Relaxed structures: Hf3Pd

In Hf3Pd, every Pd atom was replaced by Pt or Pb. Each began in the structure of Hf3Pd, and the atoms and the lattice relaxed within its symmetry.

Hf3Pd (Pm-3n), relaxed in SOGGA (VASP):
{"group": "Pm-3n", "cell": {"a": 5.34}, "sites": [["Hf", "6c", 0, 0.5, 0.25], ["Pd", "2a", 0, 0, 0]]}

Hf3Pt (Pm-3n), relaxed in SOGGA (VASP):
{"group": "Pm-3n", "cell": {"a": 5.317}, "sites": [["Hf", "6c", 0, 0.5, 0.25], ["Pt", "2a", 0, 0, 0]]}

Hf3Pb (Pm-3n), relaxed in PBEsol (VASP):
{"group": "Pm-3n", "cell": {"a": 5.562}, "sites": [["Hf", "6c", 0, 0.5, 0.25], ["Pb", "2a", 0, 0, 0]]}

Hf3Pb (Pm-3n), relaxed in SOGGA (VASP):
{"group": "Pm-3n", "cell": {"a": 5.55}, "sites": [["Hf", "6c", 0, 0.5, 0.25], ["Pb", "2a", 0, 0, 0]]}
